Relaxed structures: UAsS

Films of UAsS were cut with (001) or (100) faces. Each has the bulk's composition, and bare surfaces. The in-plane lattice was held at the bulk's, and all atoms relaxed.

UAsS (P4/nmm), spin-polarized, relaxed in rVV10 (our DFT code):
{"group": "P4/nmm", "origin": 2, "cell": {"a": 3.931, "c": 8.332}, "sites": [["As", "2a", 0.25, 0.75, 0], ["S", "2c", 0.25, 0.25, 0.3679], ["U", "2c", 0.25, 0.25, 0.7138]]}

UAsS (P4/nmm), spin-polarized, relaxed in r2SCAN (VASP):
{"group": "P4/nmm", "origin": 2, "cell": {"a": 3.905, "c": 8.376}, "sites": [["As", "2a", 0.25, 0.75, 0], ["S", "2c", 0.25, 0.25, 0.3705], ["U", "2c", 0.25, 0.25, 0.7182]]}

The (001) surface of UAsS (P4/nmm), 7.9 Å film, spin-polarized, relaxed in PBEsol (our DFT code):
6
Lattice="3.7998 0 0 0 3.7998 0 0 0 18.718" pbc="T T F"
S 1.9 0 6.373
U 0 1.9 7.096
As 0 0 9.359
As 1.9 1.9 9.359
U 1.9 0 11.622
S 0 1.9 12.345

The (001) surface of UAsS (P4/nmm), 7.9 Å film, spin-polarized, relaxed in rVV10 (our DFT code):
6
Lattice="3.9313 0 0 0 3.9313 0 0 0 18.718" pbc="T T F"
S 1.966 0 6.188
U 0 1.966 7.017
As 0 0 9.359
As 1.966 1.966 9.359
U 1.966 0 11.701
S 0 1.966 12.53

The (001) surface of UAsS (P4/nmm), 7.9 Å film, spin-polarized, relaxed in r2SCAN (VASP):
6
Lattice="3.9046 0 0 0 3.9046 0 0 0 18.718" pbc="T T F"
S 1.952 0 6.182
U 0 1.952 7.031
As 0 0 9.359
As 1.952 1.952 9.359
U 1.952 0 11.686
S 0 1.952 12.536

The (100) surface of UAsS (P4/nmm), 9.5 Å film, spin-polarized, relaxed in PBEsol (our DFT code):
15
Lattice="3.7998 0 0 0 7.9284 0 0 0 20.6008" pbc="T T F"
As 0 0.111 6.466
S 1.9 4.962 6.501
U 1.9 2.347 6.746
U 0 5.589 8.321
As 1.9 7.917 8.34
S 0 2.868 8.488
U 1.9 2.327 10.3
S 1.9 5.08 10.3
As 0 7.907 10.3
S 0 2.868 12.112
U 0 5.589 12.28
As 1.9 7.917 12.26
U 1.9 2.347 13.854
As 0 0.111 14.134
S 1.9 4.962 14.1
